Relaxed structures: Zn4SeTe2S

In Zn4SeTe2S, a fraction x of the Zn atoms was replaced by Hg. Every composition used one cell of 16 atoms with 8 of these sites, and the atoms and the lattice relaxed.

Zn4SeTe2S (P1), relaxed in PBEsol (VASP):
16
Lattice="3.5212 2.0447 6.7163 -3.5349 -2.0444 6.7153 7.0597 -4.0954 0.0008" pbc="T T T"
Se 5.892 -2.047 2.44
Te 2.305 0.002 2.578
Zn 4.804 -4.094 3.24
Zn 1.057 -2.044 3.558
Te 4.721 -4.098 5.824
Te 4.719 -0.006 5.824
S 8.229 -2.05 5.93
S 1.172 -2.047 5.929
Zn 2.23 -4.092 6.671
Zn 6.024 -2.053 6.699
Zn -1.034 -2.05 6.698
Zn 2.228 0 6.671
Se 2.355 0.001 9.155
Te 5.828 -2.045 9.294
Zn 1.267 -2.046 9.956
Zn 4.58 -4.091 10.274

Hg4SeTe2S (P1), relaxed in PBEsol (VASP):
16
Lattice="3.8166 2.2133 7.2728 -3.8273 -2.2134 7.2697 7.6497 -4.4368 0.0032" pbc="T T T"
Se 6.418 -2.217 2.634
Te 2.498 0.002 2.806
Hg 5.208 -4.434 3.47
Hg 1.176 -2.214 3.882
Te 5.11 -4.44 6.279
Te 5.107 -0.008 6.279
S 1.248 -2.218 6.452
S 8.895 -2.223 6.455
Hg 2.459 -4.434 7.192
Hg 2.456 -0.002 7.192
Hg -1.192 -2.219 7.286
Hg 6.455 -2.224 7.289
Se 2.588 0.001 9.904
Te 6.318 -2.217 10.079
Hg 1.378 -2.215 10.74
Hg 4.996 -4.433 11.155
